Crystal record: HfTiNb2Co2Si4 (Cm)

HfTiNb2Co2Si4 was modelled from HfNbCoSi2 (C2/m) by replacing 50% of the Hf by Ti in an ordered pattern.

The geometry is from r2SCAN (500 eV cutoff) under symmetry constraints. Values from the hybrid HSE06, PBEsol and the machine-learned potential PET-OMat-S follow a separate relaxation.

Computing times, on virtual CPUs of a shared Intel Xeon server
Method | k-points | One run
r2SCAN | 9×9×4 | 5.5 min on 2 CPUs
PBEsol | 9×9×4 | 3.1 min on 2 CPUs
r2SCAN+rVV10 | 9×9×4 | 3.2 min on 2 CPUs
HSE06 | 9×9×4 | 4 min on 12 CPUs
PET-OMat-S | n/a | under 1 s on 1 CPU
PBEsol+DMFT (w2dynamics) | 10×10×10 | not given
One run is the wall time to compute the 10-atom cell from scratch, at fixed geometry with those k-points, plus any analysis of its bands, orbitals and charges, which differs between methods. DMFT's k-points and times are for primitive cells, which can have fewer atoms, and one run covers its bands and all the iterations of its loop.

The properties listed below are for a state with no moment on Co. HSE06 tends to make a metal's bands too wide and its moments too large, so a GGA is often nearer to measurement. The density of states is a broadened average over interpolated bands, and can be 20% or more from the value at the Fermi level itself.

The crystal is monoclinic (Cm). Its primitive cell in extended XYZ format, in Å:
10
Lattice="2.602 4.0209 -1.8813 2.602 4.0209 1.8813 4.2738 -7.9849 0" pbc="T T T"
Si 5.824 -4.561 0
Si 3.676 4.531 0
Si 5.176 -1.012 0
Si 4.28 1.18 0
Co 1.984 1.222 0
Co 7.512 -1.208 0
Nb 3.538 -3.24 0
Nb 5.94 3.333 0
Ti 0.773 -1.376 0
Hf 8.686 1.417 0

At 0 K, PET-OMat-S finds no imaginary vibration in a supercell of 40 atoms. Its r2SCAN energy of mixing from HfNbCoSi2 and TiNbCoSi2 in the C2/m structure is +4 meV/atom.

Formation energy (eV/atom): r2SCAN gives −0.746, HSE06 gives −0.712, PBEsol gives −0.826, PET-OMat-S gives −0.751
Volume per atom (Å³): r2SCAN gives 14.28, HSE06 gives 14.14, PBEsol gives 14.11, PET-OMat-S gives 14.51
Bulk modulus (GPa): PET-OMat-S gives 180
Density of states within 0.4 eV of E_F (states/eV per atom): r2SCAN gives 0.56, HSE06 gives 0.39, PBEsol gives 0.61

It has no band gap in r2SCAN, and the states at the Fermi level are mainly Co d and Nb d. It has none in HSE06 either. Dynamical mean-field theory (PBEsol+DMFT in w2dynamics; U = 7.3 eV and J = 0.88 eV on Co d; U = 3 eV and J = 0.48 eV on Nb d; U = 3.7 eV and J = 0.57 eV on Ti d) describes the paramagnet at 600 K. Such results depend on U and J. The paramagnet is a Fermi liquid. It has a mass enhancement of 1.2 and no large unscreened d moment.